Tetragonal YTaSbO from first principles

This crystal was derived from LaNbPO (P4/nmm) by replacing Nb by Ta, then replacing P by Sb, then replacing La by Y.

How was it computed?
The geometry is from PBEsol (our DFT code, 420 eV cutoff) under symmetry constraints. Values from the hybrid HSE06 (our DFT code), the machine-learned potential SevenNet-l3i5 and r2SCAN (VASP) follow a separate relaxation.

Computing times, on virtual CPUs of a shared AMD EPYC server
Method | k-points | One run
PBEsol (our DFT code) | 9×9×4 | 29 s on 1 CPU
TM (VASP) | 9×9×4 | not given
r2SCAN (VASP) | 9×9×4 | not given
HSE06 (our DFT code) | 7×7×3 | 83 s on 4 CPUs
SevenNet-l3i5 | n/a | under 1 s on 1 CPU
One run is the wall time to compute the 8-atom cell from scratch, at fixed geometry with those k-points, plus any analysis of its bands, orbitals and charges, which differs between methods.

PBEsol: This metal's phonons change too much with the k-mesh or smearing to give. HSE06 tends to make a metal's bands too wide and its moments too large, so a GGA is often nearer to measurement. The density of states is a broadened average over interpolated bands, and can be 20% or more from the value at the Fermi level itself.

Where are the atoms?
The crystal is tetragonal (P4/nmm). Its primitive cell in fractional coordinates:
a, b, c = 3.962, 3.962, 9.709 Å; α, β, γ = 90°, 90°, 90°
O 0 0 0.5
O 0.5 0.5 0.5
Sb 0.5 0 0.7908
Sb 0 0.5 0.2092
Ta 0 0 0
Ta 0.5 0.5 0
Y 0.5 0 0.3908
Y 0 0.5 0.6092

What is known of its stability?
At 0 K, PBEsol finds it unstable, with imaginary vibration at the zone centre (down to 48i cm⁻¹).

What does the calculation predict?
Method | Formation energy (eV/atom) | Volume per atom (Å³) | Density of states at E_F (states/eV per atom)
PBEsol | −1.678 | 19.05 | 0.55
HSE06 | −1.758 | 19.49 | 0.54
SevenNet-l3i5 | −1.440 | 19.91 | n/a
r2SCAN | −1.830 | 19.71 | 0.59

It has no band gap in PBEsol, and the states at the Fermi level are mainly Ta d. It has none in HSE06 either.